Relaxed structures: Pt2Si

In Pt2Si, one Pt atom in 16 was replaced by Zr, Rh or Re. All runs used one cell of 24 atoms, in which the atoms and the lattice relaxed.

Pt2Si (I4/mmm), relaxed in HSE12:
{"group": "I4/mmm", "cell": {"a": 3.927, "c": 5.939}, "sites": [["Pt", "4d", 0, 0.5, 0.25], ["Si", "2a", 0, 0, 0]]}

Zr substituting for Pt in Pt2Si (I4/mmm), 1 in 16, relaxed in r2SCAN:
{"group": "I-4m2", "cell": {"a": 8.125, "c": 11.494}, "sites": [["Pt", "2a", 0, 0, 0], ["Pt", "2b", 0, 0, 0.5], ["Pt", "2c", 0, 0.5, 0.25], ["Pt", "4e", 0, 0, 0.2534], ["Pt", "4f", 0, 0.5, 0.0005], ["Pt", "8g", 0.2467, 0.2467, 0.5], ["Pt", "8h", 0.2495, 0.2505, 0.25], ["Si", "8i", 0, 0.2361, 0.8819], ["Si", "8i", 0, 0.2533, 0.3734], ["Zr", "2d", 0, 0.5, 0.75]]}

Zr substituting for Pt in Pt2Si (I4/mmm), 1 in 16, relaxed in r2SCAN+SOC:
{"group": "I-4m2", "cell": {"a": 8.119, "c": 11.486}, "sites": [["Pt", "2a", 0, 0, 0], ["Pt", "2b", 0, 0, 0.5], ["Pt", "2c", 0, 0.5, 0.25], ["Pt", "4e", 0, 0, 0.2534], ["Pt", "4f", 0, 0.5, 0.0005], ["Pt", "8g", 0.2467, 0.2467, 0.5], ["Pt", "8h", 0.2495, 0.2505, 0.25], ["Si", "8i", 0, 0.2362, 0.8819], ["Si", "8i", 0, 0.2532, 0.3734], ["Zr", "2d", 0, 0.5, 0.75]]}

Rh substituting for Pt in Pt2Si (I4/mmm), 1 in 16, relaxed in r2SCAN (doubtful: the cell's symmetry or starting geometry may have kept it from a lower structure):
{"group": "I-4m2", "cell": {"a": 8.071, "c": 11.285}, "sites": [["Pt", "2a", 0, 0, 0], ["Pt", "2b", 0, 0, 0.5], ["Pt", "2c", 0, 0.5, 0.25], ["Pt", "4e", 0, 0, 0.2497], ["Pt", "4f", 0, 0.5, 0.0003], ["Pt", "8g", 0.2497, 0.2497, 0], ["Pt", "8h", 0.2497, 0.2503, 0.25], ["Rh", "2d", 0, 0.5, 0.75], ["Si", "8i", 0, 0.2499, 0.3752], ["Si", "8i", 0, 0.254, 0.8731]]}

Re substituting for Pt in Pt2Si (I4/mmm), 1 in 16, relaxed in r2SCAN:
{"group": "F-43m", "cell": {"a": 11.382}, "sites": [["Pt", "4a", 0, 0, 0], ["Pt", "4c", 0.25, 0.25, 0.25], ["Pt", "4d", 0.25, 0.25, 0.75], ["Pt", "24f", 0, 0, 0.2466], ["Pt", "24g", 0.0005, 0.25, 0.25], ["Re", "4b", 0, 0, 0.5], ["Si", "16e", 0.1214, 0.1214, 0.3786], ["Si", "16e", 0.1245, 0.1245, 0.8755]]}

Re substituting for Pt in Pt2Si (I4/mmm), 1 in 16, relaxed in PBEsol:
{"group": "F-43m", "cell": {"a": 11.346}, "sites": [["Pt", "4b", 0, 0, 0.5], ["Pt", "4c", 0.25, 0.25, 0.25], ["Pt", "4d", 0.25, 0.25, 0.75], ["Pt", "24f", 0, 0, 0.2533], ["Pt", "24g", 0.0005, 0.25, 0.25], ["Re", "4a", 0, 0, 0], ["Si", "16e", 0.1217, 0.1217, 0.1217], ["Si", "16e", 0.1245, 0.1245, 0.6245]]}

Re substituting for Pt in Pt2Si (I4/mmm), 1 in 16, relaxed in r2SCAN+SOC:
{"group": "F-43m", "cell": {"a": 11.376}, "sites": [["Pt", "4a", 0, 0, 0], ["Pt", "4b", 0, 0, 0.5], ["Pt", "4c", 0.25, 0.25, 0.25], ["Pt", "24f", 0, 0, 0.2495], ["Pt", "24g", 0.0033, 0.25, 0.25], ["Re", "4d", 0.25, 0.25, 0.75], ["Si", "16e", 0.1255, 0.1255, 0.3745], ["Si", "16e", 0.1284, 0.1284, 0.8716]]}

Re substituting for Pt in Pt2Si (I4/mmm), 1 in 16, relaxed in HSE06:
{"group": "F-43m", "cell": {"a": 11.35}, "sites": [["Pt", "4b", 0, 0, 0.5], ["Pt", "4c", 0.25, 0.25, 0.25], ["Pt", "4d", 0.25, 0.25, 0.75], ["Pt", "24f", 0, 0, 0.2537], ["Pt", "24g", 0.0006, 0.25, 0.25], ["Re", "4a", 0, 0, 0], ["Si", "16e", 0.1209, 0.1209, 0.1209], ["Si", "16e", 0.1244, 0.1244, 0.6244]]}

Re substituting for Pt in Pt2Si (I4/mmm), 1 in 16, relaxed in HSE12:
{"group": "F-43m", "cell": {"a": 11.333}, "sites": [["Pt", "4b", 0, 0, 0.5], ["Pt", "4c", 0.25, 0.25, 0.25], ["Pt", "4d", 0.25, 0.25, 0.75], ["Pt", "24f", 0, 0, 0.2538], ["Pt", "24g", 0.0006, 0.25, 0.25], ["Re", "4a", 0, 0, 0], ["Si", "16e", 0.1207, 0.1207, 0.1207], ["Si", "16e", 0.1244, 0.1244, 0.6244]]}
